Relaxed structures: Al2SiO5

In Al2SiO5, one Al atom in 8 (site 2 of 4) was replaced by In or Hg. All runs used one cell of 32 atoms, in which the atoms and the lattice relaxed.

Al2SiO5 (P-1), relaxed in r2SCAN+D3(BJ):
{"group": "P-1", "cell": {"a": 5.554, "b": 7.104, "c": 7.828, "alpha": 105.99, "beta": 90.02, "gamma": 101.1}, "sites": [["Al", "2i", 0.042, 0.6753, 0.296], ["Al", "2i", 0.1405, 0.0995, 0.3865], ["Al", "2i", 0.3358, 0.8886, 0.0831], ["Al", "2i", 0.4504, 0.2972, 0.6988], ["O", "2i", 0.0349, 0.7081, 0.0534], ["O", "2i", 0.0703, 0.7169, 0.5543], ["O", "2i", 0.1395, 0.1209, 0.6311], ["O", "2i", 0.1661, 0.108, 0.1521], ["O", "2i", 0.2557, 0.4992, 0.7258], ["O", "2i", 0.2559, 0.5015, 0.2318], ["O", "2i", 0.3198, 0.8781, 0.3158], ["O", "2i", 0.3708, 0.8912, 0.8531], ["O", "2i", 0.436, 0.284, 0.9358], ["O", "2i", 0.4543, 0.2758, 0.4546], ["Si", "2i", 0.2064, 0.2965, 0.0651], ["Si", "2i", 0.3106, 0.7087, 0.6683]]}

Hg substituting for Al (site 2 of 4) in Al2SiO5 (P-1), 1 in 8, spin-polarized, relaxed in HSE06:
32
Lattice="5.7219 0.0109 -0.0431 1.4233 7.1209 -0.0358 -0.0497 2.2184 7.5909" pbc="T T T"
O 0.593 2.17 0.409
O 3.671 2.167 0.441
Si 2.206 5.146 0.36
Al 2.123 1.059 0.588
O 2.324 6.707 0.827
O 4.893 6.629 1.106
O 2.157 4.158 1.673
O 4.955 4.16 1.986
Al 3.554 2.885 2.223
Al 0.71 2.993 2.237
O 2.1 1.761 2.279
Si 4.91 5.72 2.485
O 5.02 1.869 2.802
Hg 1.984 7.171 2.809
O 6.134 5.889 3.511
O 3.683 6.043 3.495
O 3.463 3.227 4.126
O 0.814 3.194 4.232
Al 4.977 2.148 4.624
O 1.955 7.634 4.867
Si 2.168 3.57 5.061
O 5.095 7.763 5.164
Al 6.357 6.348 5.324
Al 3.564 6.482 5.29
O 2.127 5.173 5.486
O 4.931 5.279 5.858
O 4.855 2.672 6.395
O 2.299 2.708 6.46
Al 5.018 8.376 6.901
O 3.475 7.163 7.012
Si 4.92 4.177 7.073
O 6.495 7.161 7.089

Hg substituting for Al (site 2 of 4) in Al2SiO5 (P-1), 1 in 8, spin-polarized, relaxed in PBEsol:
32
Lattice="5.7299 0.0195 -0.0488 1.436 7.133 -0.0281 -0.0538 2.2313 7.6187" pbc="T T T"
O 0.605 2.184 0.415
O 3.674 2.186 0.44
Si 2.215 5.152 0.368
Al 2.135 1.065 0.594
O 2.328 6.73 0.822
O 4.905 6.665 1.11
O 2.166 4.173 1.698
O 4.965 4.175 1.972
Al 3.561 2.902 2.233
Al 0.717 3.001 2.25
O 2.11 1.764 2.297
Si 4.92 5.74 2.487
O 5.027 1.885 2.804
Hg 1.982 7.182 2.813
O 6.143 5.894 3.53
O 3.686 6.049 3.507
O 3.485 3.247 4.139
O 0.819 3.207 4.244
Al 5.004 2.148 4.645
O 1.959 7.657 4.901
Si 2.18 3.585 5.079
O 5.1 7.791 5.18
Al 6.37 6.373 5.345
Al 3.561 6.522 5.307
O 2.135 5.193 5.517
O 4.935 5.303 5.868
O 4.867 2.684 6.422
O 2.3 2.714 6.485
Al 5.027 8.407 6.927
Si 4.927 4.202 7.095
O 3.491 7.183 7.05
O 6.496 7.179 7.123

Hg substituting for Al (site 2 of 4) in Al2SiO5 (P-1), 1 in 8, spin-polarized, relaxed in r2SCAN:
32
Lattice="5.7207 0.0141 -0.0482 1.427 7.1216 -0.0327 -0.0552 2.223 7.5998" pbc="T T T"
O 0.597 2.175 0.411
O 3.669 2.176 0.436
Si 2.208 5.143 0.361
Al 2.127 1.064 0.587
O 2.329 6.711 0.813
O 4.9 6.64 1.108
O 2.157 4.165 1.684
O 4.953 4.164 1.975
Al 3.552 2.892 2.226
Al 0.71 2.996 2.242
O 2.102 1.762 2.285
Si 4.91 5.723 2.484
O 5.013 1.877 2.799
Hg 1.975 7.168 2.802
O 6.127 5.881 3.521
O 3.682 6.037 3.497
O 3.467 3.237 4.131
O 0.814 3.199 4.234
Al 4.984 2.145 4.631
O 1.951 7.641 4.885
Si 2.169 3.575 5.065
O 5.088 7.771 5.167
Al 6.354 6.354 5.329
Al 3.555 6.498 5.292
O 2.125 5.178 5.499
O 4.925 5.286 5.858
O 4.853 2.677 6.403
O 2.294 2.71 6.466
Al 5.013 8.384 6.908
O 3.476 7.164 7.027
Si 4.915 4.187 7.077
O 6.486 7.162 7.1

Hg substituting for Al (site 2 of 4) in Al2SiO5 (P-1), 1 in 8, spin-polarized, relaxed in r2SCAN+D3(BJ):
32
Lattice="5.7007 0.0156 -0.0508 1.4239 7.0986 -0.0322 -0.0579 2.2168 7.5795" pbc="T T T"
O 0.6 2.173 0.411
O 3.654 2.174 0.431
Si 2.201 5.125 0.36
Al 2.123 1.059 0.588
O 2.318 6.692 0.807
O 4.885 6.627 1.104
O 2.15 4.155 1.685
O 4.936 4.152 1.96
Al 3.539 2.886 2.219
Al 0.708 2.986 2.236
O 2.098 1.754 2.285
Si 4.893 5.706 2.475
O 4.993 1.868 2.786
Hg 1.966 7.145 2.793
O 6.106 5.857 3.512
O 3.663 6.014 3.485
O 3.459 3.233 4.118
O 0.807 3.192 4.221
Al 4.968 2.137 4.616
O 1.945 7.622 4.875
Si 2.161 3.565 5.051
O 5.066 7.749 5.145
Al 6.331 6.335 5.313
Al 3.54 6.481 5.276
O 2.117 5.164 5.49
O 4.906 5.268 5.835
O 2.282 2.698 6.447
O 4.838 2.667 6.386
Al 4.994 8.359 6.887
O 3.466 7.139 7.011
Si 4.897 4.176 7.056
O 6.457 7.136 7.08
